Relaxed structures: BaIr2As2

Films of BaIr2As2 were cut with (100) or (101) faces. Each has the bulk's composition, and bare surfaces. Indices refer to the conventional cell of the ordered crystal (I4/mmm). The in-plane lattice was held at the bulk's, and all atoms relaxed.

The (101) surface of BaIr2As2 (I4/mmm), 15.4 Å film, relaxed in r2SCAN:
20
Lattice="4.0679 0 0 -2.0339 6.8087 0 0 0 27.3306" pbc="T T F"
As 2.034 2.277 6.337
Ir 0 3.048 7.202
Ba 2.034 5.769 7.381
Ir 2.034 2.097 8.913
As 0 3.297 9.534
As 0 6.794 10.148
Ir 0 1.184 10.751
Ba 2.034 4.439 11.797
Ir 2.034 0.558 12.638
As 0 1.871 13.098
As 0 5.524 14.233
Ir 0 0.028 14.693
Ba 2.034 2.955 15.533
Ir 0 6.21 16.58
As 0 0.6 17.183
As 0 4.097 17.797
Ir 2.034 5.297 18.417
Ba 2.034 1.626 19.949
Ir 0 4.346 20.128
As 2.034 5.118 20.993

The (101) surface of BaIr2As2 (I4/mmm), 15.4 Å film, relaxed in PBEsol:
20
Lattice="4.0433 0 0 -2.0216 6.687 0 0 0 27.3306" pbc="T T F"
As 2.022 2.216 6.387
Ir 0 3.031 7.247
Ba 2.022 5.715 7.455
Ir 2.022 2.087 8.947
As 0 3.306 9.58
As 0 6.646 10.162
Ir 0 1.172 10.761
Ba 2.022 4.365 11.827
Ir 2.022 0.548 12.641
As 0 1.872 13.104
As 0 5.39 14.226
Ir 0 0.027 14.69
Ba 2.022 2.897 15.504
Ir 0 6.09 16.569
As 0 0.616 17.169
As 0 3.957 17.751
Ir 2.022 5.175 18.383
Ba 2.022 1.547 19.875
Ir 0 4.231 20.084
As 2.022 5.046 20.943
